Relaxed structures: Zn4SSe3

Superlattices of Zn4SSe3 and Mg4SSe3 were built with (001) interfaces. Each has n planes of Zn and then n of Mg, and n was varied. Each stands free: its atoms and lattice relaxed, so the two kinds of layer share one in-plane lattice. The two pure crystals are given unstrained, in the same structure.

Zn4SSe3 (I-42m), relaxed in HSE06 (VASP):
{"group": "I-42m", "cell": {"a": 5.632, "c": 11.262}, "sites": [["S", "2a", 0, 0, 0], ["Se", "2b", 0, 0, 0.5], ["Se", "4d", 0, 0.5, 0.25], ["Zn", "8i", 0.2419, 0.2419, 0.1219]]}

Zn4SSe3 (I-42m), relaxed in PBEsol (VASP):
{"group": "I-42m", "cell": {"a": 5.568, "c": 11.13}, "sites": [["S", "2a", 0, 0, 0], ["Se", "2b", 0, 0, 0.5], ["Se", "4d", 0, 0.5, 0.25], ["Zn", "8i", 0.2414, 0.2414, 0.1217]]}

Mg2Zn2SSe3 (Fmm2), 1 + 1 superlattice, relaxed in HSE06 (VASP):
{"group": "Fmm2", "cell": {"a": 8.105, "b": 8.14, "c": 11.534}, "sites": [["Mg", "8c", 0, 0.2415, 0.1214], ["S", "4a", 0, 0, 0.9944], ["Se", "4a", 0, 0, 0.4955], ["Se", "8b", 0.25, 0.25, 0.2558], ["Zn", "8d", 0.2423, 0, 0.8778]]}

Mg2Zn2SSe3 (Fmm2), 1 + 1 superlattice, relaxed in PBEsol (VASP):
{"group": "Fmm2", "cell": {"a": 8.037, "b": 8.084, "c": 11.496}, "sites": [["Mg", "8c", 0, 0.2411, 0.1212], ["S", "4a", 0, 0, 0.9926], ["Se", "4a", 0, 0, 0.4942], ["Se", "8b", 0.25, 0.25, 0.2575], ["Zn", "8d", 0.242, 0, 0.8779]]}

Mg2Zn2SSe3 (Fmm2), 1 + 1 superlattice, relaxed in r2SCAN (VASP):
{"group": "Fmm2", "cell": {"a": 8.074, "b": 8.111, "c": 11.501}, "sites": [["Mg", "8c", 0, 0.2416, 0.1214], ["S", "4a", 0, 0, 0.9938], ["Se", "4a", 0, 0, 0.495], ["Se", "8b", 0.25, 0.25, 0.2564], ["Zn", "8d", 0.242, 0, 0.8778]]}

Mg2Zn2SSe3 (P-421m), 2 + 2 superlattice, relaxed in HSE06 (VASP):
{"group": "P-42_1m", "cell": {"a": 5.738, "c": 11.532}, "sites": [["Mg", "4e", 0.2415, 0.2585, 0.366], ["S", "2c", 0, 0.5, 0.2382], ["Se", "2a", 0, 0, 0], ["Se", "2b", 0, 0, 0.5], ["Se", "2c", 0, 0.5, 0.7608], ["Zn", "4e", 0.2423, 0.7423, 0.1222]]}

Mg2Zn2SSe3 (P-421m), 2 + 2 superlattice, relaxed in PBEsol (VASP):
{"group": "P-42_1m", "cell": {"a": 5.697, "c": 11.495}, "sites": [["Mg", "4e", 0.2412, 0.2589, 0.3645], ["S", "2c", 0, 0.5, 0.2351], ["Se", "2a", 0, 0, 0], ["Se", "2b", 0, 0, 0.5], ["Se", "2c", 0, 0.5, 0.7638], ["Zn", "4e", 0.2419, 0.7419, 0.121]]}

Mg2Zn2SSe3 (P-421m), 2 + 2 superlattice, relaxed in r2SCAN (VASP):
{"group": "P-42_1m", "cell": {"a": 5.719, "c": 11.501}, "sites": [["Mg", "4e", 0.2414, 0.2586, 0.3654], ["S", "2c", 0, 0.5, 0.2369], ["Se", "2a", 0, 0, 0], ["Se", "2b", 0, 0, 0.5], ["Se", "2c", 0, 0.5, 0.7619], ["Zn", "4e", 0.2424, 0.7424, 0.1217]]}

Mg2Zn2SSe3 (Fmm2), 3 + 3 superlattice, relaxed in HSE06 (VASP):
{"group": "Fmm2", "cell": {"a": 8.107, "b": 8.118, "c": 34.644}, "sites": [["Mg", "8c", 0, 0.2416, 0.9633], ["Mg", "8c", 0, 0.2417, 0.2889], ["Mg", "8d", 0.2418, 0, 0.374], ["S", "4a", 0, 0, 0.0058], ["S", "4a", 0, 0, 0.3314], ["S", "4a", 0, 0, 0.6647], ["Se", "4a", 0, 0, 0.1646], ["Se", "4a", 0, 0, 0.5056], ["Se", "4a", 0, 0, 0.8313], ["Se", "8b", 0.25, 0.25, 0.0853], ["Se", "8b", 0.25, 0.25, 0.2442], ["Se", "8b", 0.25, 0.25, 0.4186], ["Zn", "8c", 0, 0.2421, 0.626], ["Zn", "8d", 0.2421, 0, 0.7034], ["Zn", "8d", 0.2422, 0, 0.0446]]}

Mg2Zn2SSe3 (Fmm2), 3 + 3 superlattice, relaxed in PBEsol (VASP):
{"group": "Fmm2", "cell": {"a": 8.045, "b": 8.06, "c": 34.506}, "sites": [["Mg", "8c", 0, 0.2414, 0.9643], ["Mg", "8c", 0, 0.2414, 0.288], ["Mg", "8d", 0.2416, 0, 0.374], ["S", "4a", 0, 0, 0.0073], ["S", "4a", 0, 0, 0.3309], ["S", "4a", 0, 0, 0.6642], ["Se", "4a", 0, 0, 0.1641], ["Se", "4a", 0, 0, 0.507], ["Se", "4a", 0, 0, 0.8308], ["Se", "8b", 0.25, 0.25, 0.0857], ["Se", "8b", 0.25, 0.25, 0.2427], ["Se", "8b", 0.25, 0.25, 0.4191], ["Zn", "8c", 0, 0.2416, 0.6261], ["Zn", "8d", 0.2417, 0, 0.0455], ["Zn", "8d", 0.2418, 0, 0.7024]]}

Mg2Zn2SSe3 (Fmm2), 3 + 3 superlattice, relaxed in r2SCAN (VASP):
{"group": "Fmm2", "cell": {"a": 8.079, "b": 8.09, "c": 34.532}, "sites": [["Mg", "8c", 0, 0.2417, 0.2884], ["Mg", "8c", 0, 0.2421, 0.9638], ["Mg", "8d", 0.2419, 0, 0.374], ["S", "4a", 0, 0, 0.0064], ["S", "4a", 0, 0, 0.3312], ["S", "4a", 0, 0, 0.6645], ["Se", "4a", 0, 0, 0.1642], ["Se", "4a", 0, 0, 0.5064], ["Se", "4a", 0, 0, 0.8311], ["Se", "8b", 0.25, 0.25, 0.0855], ["Se", "8b", 0.25, 0.25, 0.2435], ["Se", "8b", 0.25, 0.25, 0.4189], ["Zn", "8c", 0, 0.2415, 0.626], ["Zn", "8d", 0.2412, 0, 0.0451], ["Zn", "8d", 0.2424, 0, 0.7028]]}

Mg4SSe3 (I-42m), relaxed in HSE06 (VASP):
{"group": "I-42m", "cell": {"a": 5.871, "c": 11.73}, "sites": [["Mg", "8i", 0.2419, 0.2419, 0.1218], ["S", "2a", 0, 0, 0], ["Se", "2b", 0, 0, 0.5], ["Se", "4d", 0, 0.5, 0.25]]}

Mg4SSe3 (I-42m), relaxed in PBEsol (VASP):
{"group": "I-42m", "cell": {"a": 5.866, "c": 11.713}, "sites": [["Mg", "8i", 0.2417, 0.2417, 0.1217], ["S", "2a", 0, 0, 0], ["Se", "2b", 0, 0, 0.5], ["Se", "4d", 0, 0.5, 0.25]]}
